Relaxed structures: La4AgZn2Al

The Al and Ag atoms of La4AgZn2Al were arranged in different patterns on the sites that they share. All patterns used one cell of 24 atoms with 6 of these sites, and the atoms and the lattice relaxed.

La4AgZn2Al (C2/m), R-3m order, relaxed in PBEsol:
{"group": "C2/m", "cell": {"a": 9.126, "b": 5.258, "c": 9.139, "beta": 109.62}, "sites": [["Ag", "2a", 0, 0, 0], ["Al", "2d", 0, 0.5, 0.5], ["La", "4i", 0.1242, 0, 0.3726], ["La", "4i", 0.1254, 0.5, 0.8759], ["Zn", "4i", 0.247, 0, 0.7406]]}
